Rb3As2 (C2/c)

The starting structure is a calculated one, made by putting other elements into a structure from the Materials Project or the Crystallography Open Database and relaxing it with the learned potential PET-OMat.

We optimised the atoms and lattice with plane-wave r2SCAN in our DFT code, keeping the symmetry. We then ran the hybrid HSE06 (our DFT code) on the result. For comparison we relaxed it with PBEsol (our DFT code) and the machine-learned potential MACE-MPA-0.

Computing times, on virtual CPUs of a shared AMD EPYC server
Method | k-points | One run
r2SCAN (our DFT code) | 5×5×4 | 88 s on 1 CPU
r2SCAN (GPAW) | 5×5×4 | not given
PBEsol (our DFT code) | 5×5×4 | 45 s on 1 CPU
r2SCAN+SOC (our DFT code) | 5×5×4 | 54 s on 4 CPUs
HSE06 (our DFT code) | 5×5×4 | 62 s on 6 CPUs
HISS (our DFT code) | 5×5×4 | 65 s on 6 CPUs
MACE-MPA-0 | n/a | under 1 s on 1 CPU
One run is the wall time to compute the 10-atom cell from scratch, at fixed geometry with those k-points, plus any analysis of its bands, orbitals and charges, which differs between methods.

HSE06 tends to make a metal's bands too wide and its moments too large, so a GGA is often nearer to measurement. The density of states is a broadened average over interpolated bands, and can be 20% or more from the value at the Fermi level itself.

data_Rb3As2
_symmetry_space_group_name_H-M 'C2/c'
_symmetry_Int_Tables_number 15
_cell_length_a 9.076
_cell_length_b 9.284
_cell_length_c 9.118
_cell_angle_alpha 90
_cell_angle_beta 105.49
_cell_angle_gamma 90
loop_
_atom_site_label
_atom_site_fract_x
_atom_site_fract_y
_atom_site_fract_z
As1 0.0849 0.2131 0.1689
Rb1 0 0.1621 0.75
Rb2 0.2895 0.0422 0.5201

Property | Method and value
Formation energy (eV/atom) | r2SCAN gives −0.496, PBEsol gives −0.333, MACE-MPA-0 gives −0.367
Volume per atom (Å³) | r2SCAN gives 37.02, PBEsol gives 35.62, MACE-MPA-0 gives 38.91
Bulk modulus (GPa) | PBEsol gives 16, MACE-MPA-0 gives 14
Density of states at E_F (states/eV per atom) | r2SCAN gives 1.12, HSE06 gives 0.91, PBEsol gives 1.06
Shear modulus (GPa) | PBEsol gives 7, MACE-MPA-0 gives 7
Debye temperature from elasticity (K) | PBEsol gives 139, MACE-MPA-0 gives 143

It has no band gap in r2SCAN, and the states at the Fermi level are mainly As p. It has none in HSE06 or HISS either.

At 0 K, PBEsol finds no imaginary vibration at the zone centre.